Crystal record: ZrTa3Si4C8 (P1)

This crystal was built from TaSiC2 (Cm; itself made from SiC by substitution) by replacing 25% of the Ta by Zr in an ordered pattern.

Structure relaxed by r2SCAN in the program VASP. Relaxed separately: PBEsol (VASP) and the machine-learned potential SevenNet-l3i5.

Computing times, on virtual CPUs of a shared Intel Xeon server
Method | k-points | One run
r2SCAN (VASP) | 6×6×5 | not given
r2SCAN (GPAW) | 6×6×5 | 11 min on 8 CPUs
PBEsol (VASP) | 6×6×5 | not given
SevenNet-l3i5 | n/a | 1.5 s on 1 CPU
One run is the wall time to compute the 16-atom cell from scratch, at fixed geometry with those k-points, plus any analysis of its bands, orbitals and charges, which differs between methods.

The formation energy's elemental references include diamond-cubic C. The density of states is a broadened average over interpolated bands, and can be 20% or more from the value at the Fermi level itself.

Formation energy (eV/atom): r2SCAN gives −0.098, PBEsol gives −0.011, SevenNet-l3i5 gives −0.128
Volume per atom (Å³): r2SCAN gives 12.03, PBEsol gives 11.87, SevenNet-l3i5 gives 12.28
Density of states within 0.4 eV of E_F (states/eV per atom): r2SCAN gives 0.28, PBEsol gives 0.30

It has no band gap in r2SCAN.

At 0 K, SevenNet-l3i5 finds no imaginary vibration at the zone centre.

The crystal is triclinic (P1). Its primitive cell in POSCAR format:
ZrTa3Si4C8
1.0
5.6013 1.6363 -0.4876
2.756 1.6368 5.0117
-0.0013 -6.5414 -0.0011
C Si Zr Ta
8 4 1 3
Direct
0.8375 0.0863 0.2395
0.8376 0.0864 0.7227
0.4022 0.0195 0.8556
0.4058 0.0184 0.3558
0.2284 0.6516 0.9694
0.2501 0.6385 0.4724
0.8245 0.5657 0.0998
0.8147 0.562 0.592
0.6073 0.9076 0.1304
0.608 0.9084 0.6274
0.1844 0.8304 0.2535
0.1862 0.8305 0.7542
0.6101 0.3095 0.9805
0.6255 0.3022 0.4816
0.034 0.3928 0.8569
0.0436 0.3902 0.3581